Ni4Ag3 (I4/mmm)

Ni4Ag3 was built from Ni4Cu3 (I4/mmm) by replacing Cu by Ag.

Structure relaxed by PBEsol in a DFT program. Also run on that structure: the hybrid HSE06. Relaxed separately: the machine-learned potential PET-OMat-S and r2SCAN.

Computing times, on virtual CPUs of a shared AMD EPYC server
Method | k-points | One run
PBEsol | 12×12×12 | 2.6 min on 1 CPU
r2SCAN | 12×12×12 | 1.7 min on 2 CPUs
HSE06 | 10×10×10 | 1.8 min on 16 CPUs
PET-OMat-S | n/a | under 1 s on 1 CPU
PBEsol+DMFT (w2dynamics) | 14×14×14 | not given
One run is the wall time to compute the 7-atom cell from scratch, at fixed geometry with those k-points, plus any analysis of its bands, orbitals and charges, which differs between methods. DMFT's k-points and times are for primitive cells, which can have fewer atoms, and one run covers its bands and all the iterations of its loop.

HSE06 tends to make a metal's bands too wide and its moments too large, so a GGA is often nearer to measurement. The density of states is a broadened average over interpolated bands, and can be 20% or more from the value at the Fermi level itself. The spins were started parallel, and another order may lie lower.

The crystal is tetragonal, I4/mmm (No. 139), with a = 2.696 Å, c = 25.205 Å. Its sites are Ni 4e (0, 0, 0.1313), 4e (0, 0, 0.4249); Ag 2a (0, 0, 0), 4e (0, 0, 0.2936).

Property | PBEsol | HSE06 | PET-OMat-S | r2SCAN
Formation energy (eV/atom) | 0.178 | n/a | 0.169 | 0.203
Spin moment per atom (μB) | 0.30 | 0.41 | n/a | 0.36
Volume per atom (Å³) | 13.08 | n/a | 13.70 | 13.43
Bulk modulus (GPa) | n/a | n/a | 133 | 145
Density of states at E_F (states/eV per atom) | 1.24 | 0.29 | n/a | 0.82
Shear modulus (GPa) | n/a | n/a | 44 | 48
Debye temperature from elasticity (K) | n/a | n/a | 298 | 312
Highest phonon at Γ (cm⁻¹) | n/a | n/a | 244 | 260

It has no band gap in PBEsol, and the states at the Fermi level are mainly Ni d. It has none in HSE06 either. Dynamical mean-field theory (PBEsol+DMFT in w2dynamics; U = 8.5 eV and J = 0.93 eV on Ni d) describes the paramagnet at 600 K. Such results depend on U and J. The paramagnet is a Fermi liquid. It has a mass enhancement of 2.5 and no large unscreened d moment.

At 0 K, r2SCAN finds no imaginary vibration at the zone centre. In PBEsol it is unstable against its elements.